Relaxed structures: PdNiSi2

A uniaxial stress strained PdNiSi2 along [001]. Positive strain is tensile. Indices refer to the conventional cell of the ordered crystal (Pmc21). The atoms and the rest of the lattice relaxed, so that the only stress is the imposed one.

PdNiSi2 (Pmc21), -1% uniaxial strain along [001], relaxed in PBEsol (VASP):
{"group": "Pmc2_1", "cell": {"a": 3.397, "b": 5.839, "c": 5.293}, "sites": [["Ni", "2b", 0.5, 0.4436, 0.4911], ["Pd", "2a", 0, 0.0677, 0.5035], ["Si", "2a", 0, 0.3526, 0.1799], ["Si", "2b", 0.5, 0.1913, 0.8255]]}

PdNiSi2 (Pmc21), +1% uniaxial strain along [001], relaxed in PBEsol (VASP):
{"group": "Pmc2_1", "cell": {"a": 3.355, "b": 5.837, "c": 5.4}, "sites": [["Ni", "2b", 0.5, 0.4435, 0.4921], ["Pd", "2a", 0, 0.0671, 0.5032], ["Si", "2a", 0, 0.3496, 0.1806], ["Si", "2b", 0.5, 0.1934, 0.8242]]}

PdNiSi2 (Pmc21), +2% uniaxial strain along [001], relaxed in PBEsol (VASP):
{"group": "Pmc2_1", "cell": {"a": 3.322, "b": 5.844, "c": 5.453}, "sites": [["Ni", "2b", 0.5, 0.4432, 0.4924], ["Pd", "2a", 0, 0.0667, 0.503], ["Si", "2a", 0, 0.3479, 0.181], ["Si", "2b", 0.5, 0.1951, 0.8236]]}

PdNiSi2 (Pmc21), +2% uniaxial strain along [001], other dimensions held, relaxed in PBEsol (VASP):
{"group": "Pmc2_1", "cell": {"a": 3.376, "b": 5.839, "c": 5.453}, "sites": [["Ni", "2b", 0.5, 0.4443, 0.4931], ["Pd", "2a", 0, 0.067, 0.5027], ["Si", "2a", 0, 0.3497, 0.1811], ["Si", "2b", 0.5, 0.1927, 0.8231]]}
